Relaxed structures: CaCdPb

Films of CaCdPb with (10-10) faces were cut to different thicknesses. Each has the bulk's composition, and bare surfaces. Indices refer to the conventional cell of the ordered crystal (P-62m). The in-plane lattice was held at the bulk's, and all atoms relaxed.

CaCdPb (P-62m), relaxed in PBEsol (VASP):
{"group": "P-62m", "cell": {"a": 7.689, "c": 4.741}, "sites": [["Ca", "3g", 0, 0.5708, 0.5], ["Cd", "3f", 0, 0.2477, 0], ["Pb", "1b", 0, 0, 0.5], ["Pb", "2c", "1/3", "2/3", 0]]}

The (10-10) surface of CaCdPb (P-62m), 6.7 Å film, relaxed in PBEsol (VASP):
9
Lattice="4.7415 0 0 0 7.6884 0 0 0 18.7146" pbc="T T F"
Ca 2.371 2.16 6.666
Pb 0 0.049 6.815
Cd 0 4.952 7.753
Cd 0 1.724 9.357
Pb 2.371 3.771 9.357
Ca 2.371 7.093 9.357
Cd 0 4.952 10.961
Pb 0 0.049 11.9
Ca 2.371 2.16 12.049

The (10-10) surface of CaCdPb (P-62m), 13.3 Å film, relaxed in PBEsol (VASP):
18
Lattice="4.7415 0 0 0 7.6884 0 0 0 25.3741" pbc="T T F"
Ca 2.371 2.221 6.679
Pb 0 0.067 6.82
Cd 0 4.948 7.758
Cd 0 1.862 9.214
Ca 2.371 7.13 9.25
Pb 2.371 3.829 9.405
Cd 0 4.729 11.047
Pb 0 7.666 11.536
Ca 2.371 2.146 12.236
Ca 2.371 5.991 13.138
Pb 0 3.822 13.838
Cd 0 0.885 14.327
Pb 2.371 7.673 15.969
Ca 2.371 3.285 16.124
Cd 0 5.706 16.16
Cd 0 1.104 17.617
Pb 0 3.911 18.554
Ca 2.371 6.066 18.695

The (10-10) surface of CaCdPb (P-62m), 20.0 Å film, relaxed in PBEsol (VASP):
27
Lattice="4.7415 0 0 0 7.6884 0 0 0 32.0335" pbc="T T F"
Ca 2.371 2.242 6.671
Pb 0 0.086 6.821
Cd 0 4.949 7.719
Cd 0 1.878 9.216
Ca 2.371 7.139 9.257
Pb 2.371 3.841 9.387
Cd 0 4.756 11.017
Pb 0 7.676 11.528
Ca 2.371 2.149 12.205
Ca 2.371 6.025 13.137
Pb 0 3.814 13.797
Cd 0 0.895 14.326
Ca 2.371 3.289 16.017
Cd 0 5.767 16.017
Pb 2.371 7.681 16.017
Cd 0 0.895 17.708
Pb 0 3.814 18.236
Ca 2.371 6.025 18.896
Ca 2.371 2.149 19.829
Pb 0 7.676 20.506
Cd 0 4.756 21.017
Pb 2.371 3.841 22.647
Cd 0 1.878 22.817
Ca 2.371 7.139 22.777
Cd 0 4.949 24.315
Pb 0 0.086 25.212
Ca 2.371 2.242 25.363
